Relaxed structures: Sc3Ni8In

In Sc3Ni8In, one In atom in 4 was replaced by Mg or Ga. All runs used one cell of 48 atoms, in which the atoms and the lattice relaxed.

Sc3Ni8In (R3m), relaxed in r2SCAN:
{"group": "R3m", "cell": {"a": 4.836, "c": 23.757}, "sites": [["In", "3a", 0, 0, 0.6284], ["Ni", "3a", 0, 0, 0.3145], ["Ni", "3a", 0, 0, 0.8142], ["Ni", "9b", 0.0002, 0.5001, 0.0654], ["Ni", "9b", 0.1675, 0.335, 0.8971], ["Sc", "3a", 0, 0, 0.1263], ["Sc", "3a", 0, 0, 0.5048], ["Sc", "3a", 0, 0, 0]]}

Sc3Ni8In (R3m), relaxed in PBEsol:
{"group": "R3m", "cell": {"a": 4.812, "c": 23.636}, "sites": [["In", "3a", 0, 0, 0.6282], ["Ni", "3a", 0, 0, 0.3145], ["Ni", "3a", 0, 0, 0.8142], ["Ni", "9b", 0.0004, 0.5002, 0.0654], ["Ni", "9b", 0.1674, 0.3348, 0.897], ["Sc", "3a", 0, 0, 0.0001], ["Sc", "3a", 0, 0, 0.1263], ["Sc", "3a", 0, 0, 0.5047]]}

Sc3Ni8In (R3m), relaxed in r2SCAN+rVV10:
{"group": "R3m", "cell": {"a": 4.818, "c": 23.672}, "sites": [["In", "3a", 0, 0, 0.6283], ["Ni", "3a", 0, 0, 0.3145], ["Ni", "3a", 0, 0, 0.8142], ["Ni", "9b", 0.0001, 0.5001, 0.0653], ["Ni", "9b", 0.1675, 0.3349, 0.8971], ["Sc", "3a", 0, 0, 0.0001], ["Sc", "3a", 0, 0, 0.1263], ["Sc", "3a", 0, 0, 0.5047]]}

Mg substituting for In in Sc3Ni8In (R3m), 1 in 4, relaxed in r2SCAN:
{"group": "R3m", "cell": {"a": 9.664, "c": 23.729}, "sites": [["In", "9b", 0.0006, 0.5003, 0.8716], ["Mg", "3a", 0, 0, 0.872], ["Ni", "3a", 0, 0, 0.1855], ["Ni", "3a", 0, 0, 0.6859], ["Ni", "9b", 0.0833, 0.1666, 0.1013], ["Ni", "9b", 0.0839, 0.1678, 0.6029], ["Ni", "9b", 0.1659, 0.083, 0.7683], ["Ni", "9b", 0.166, 0.083, 0.2696], ["Ni", "9b", 0.1667, 0.3333, 0.019], ["Ni", "9b", 0.1672, 0.3345, 0.5189], ["Ni", "18c", 0.0004, 0.2503, 0.4347], ["Ni", "18c", 0.0847, 0.4172, 0.6026], ["Sc", "3a", 0, 0, 0.3737], ["Sc", "3a", 0, 0, 0.5002], ["Sc", "3a", 0, 0, 0.9945], ["Sc", "9b", 0.0023, 0.5012, 0.5004], ["Sc", "9b", 0.1668, 0.3335, 0.3285], ["Sc", "9b", 0.167, 0.3341, 0.7072]]}

Mg substituting for In in Sc3Ni8In (R3m), 1 in 4, relaxed in PBEsol:
{"group": "R3m", "cell": {"a": 9.618, "c": 23.611}, "sites": [["In", "9b", 0.167, 0.3339, 0.4616], ["Mg", "3a", 0, 0, 0.1279], ["Ni", "3a", 0, 0, 0.3141], ["Ni", "3a", 0, 0, 0.8146], ["Ni", "9b", 0.001, 0.5005, 0.8145], ["Ni", "9b", 0.083, 0.1661, 0.7304], ["Ni", "9b", 0.083, 0.1661, 0.2318], ["Ni", "9b", 0.1665, 0.0833, 0.8988], ["Ni", "9b", 0.1667, 0.3333, 0.6477], ["Ni", "9b", 0.1677, 0.0838, 0.3971], ["Ni", "18c", 0.0008, 0.2496, 0.064], ["Ni", "18c", 0.0834, 0.4163, 0.232], ["Sc", "3a", 0, 0, 0.0053], ["Sc", "3a", 0, 0, 0.4999], ["Sc", "3a", 0, 0, 0.6263], ["Sc", "9b", 0.0001, 0.5001, 0.0047], ["Sc", "9b", 0.0007, 0.5003, 0.6262], ["Sc", "9b", 0.1677, 0.3354, 0.8331]]}

Ga substituting for In in Sc3Ni8In (R3m), 1 in 4, relaxed in r2SCAN:
{"group": "R3m", "cell": {"a": 9.651, "c": 23.697}, "sites": [["Ga", "3a", 0, 0, 0.87], ["In", "9b", 0.0016, 0.5008, 0.8712], ["Ni", "3a", 0, 0, 0.1853], ["Ni", "3a", 0, 0, 0.686], ["Ni", "9b", 0, 0.5, 0.6858], ["Ni", "9b", 0.0831, 0.1661, 0.1014], ["Ni", "9b", 0.084, 0.168, 0.6028], ["Ni", "9b", 0.1656, 0.0828, 0.7688], ["Ni", "9b", 0.1662, 0.0831, 0.2695], ["Ni", "9b", 0.1683, 0.3367, 0.5192], ["Ni", "18c", 0.0003, 0.2504, 0.4348], ["Ni", "18c", 0.0849, 0.4175, 0.6027], ["Sc", "3a", 0, 0, 0.3736], ["Sc", "3a", 0, 0, 0.5003], ["Sc", "3a", 0, 0, 0.9915], ["Sc", "9b", 0.0078, 0.5039, 0.501], ["Sc", "9b", 0.1671, 0.3342, 0.3285], ["Sc", "9b", 0.1678, 0.3356, 0.7074]]}

Ga substituting for In in Sc3Ni8In (R3m), 1 in 4, relaxed in PBEsol:
{"group": "R3m", "cell": {"a": 9.605, "c": 23.581}, "sites": [["Ga", "3a", 0, 0, 0.3705], ["In", "9b", 0.0015, 0.5008, 0.3714], ["Ni", "3a", 0, 0, 0.1859], ["Ni", "3a", 0, 0, 0.6853], ["Ni", "9b", 0.0831, 0.1662, 0.6013], ["Ni", "9b", 0.0839, 0.1679, 0.1028], ["Ni", "9b", 0.1657, 0.0829, 0.2687], ["Ni", "9b", 0.1662, 0.0831, 0.7695], ["Ni", "9b", 0.1667, 0.3334, 0.5191], ["Ni", "9b", 0.1684, 0.3367, 0.019], ["Ni", "18c", 0.0004, 0.2505, 0.9348], ["Ni", "18c", 0.085, 0.4176, 0.1027], ["Sc", "3a", 0, 0, 0.0002], ["Sc", "3a", 0, 0, 0.492], ["Sc", "3a", 0, 0, 0.8736], ["Sc", "9b", 0.0075, 0.5037, 0.0008], ["Sc", "9b", 0.167, 0.3341, 0.8286], ["Sc", "9b", 0.1677, 0.3354, 0.2074]]}

Ga substituting for In in Sc3Ni8In (R3m), 1 in 4, relaxed in r2SCAN+rVV10:
{"group": "R3m", "cell": {"a": 9.616, "c": 23.614}, "sites": [["Ga", "3a", 0, 0, 0.6296], ["In", "9b", 0.1674, 0.3349, 0.962], ["Ni", "3a", 0, 0, 0.3147], ["Ni", "3a", 0, 0, 0.814], ["Ni", "9b", 0.0032, 0.5016, 0.3142], ["Ni", "9b", 0.0828, 0.1655, 0.7312], ["Ni", "9b", 0.0831, 0.1662, 0.2306], ["Ni", "9b", 0.1662, 0.0831, 0.3986], ["Ni", "9b", 0.1667, 0.3334, 0.1475], ["Ni", "9b", 0.1679, 0.084, 0.8973], ["Ni", "18c", 0.0008, 0.2491, 0.5641], ["Ni", "18c", 0.0832, 0.4163, 0.7318], ["Sc", "3a", 0, 0, 0.1264], ["Sc", "3a", 0, 0, 0.5082], ["Sc", "3a", 0, 0, 0.9998], ["Sc", "9b", 0.0008, 0.5004, 0.5047], ["Sc", "9b", 0.0021, 0.501, 0.126], ["Sc", "9b", 0.1704, 0.3409, 0.3325]]}
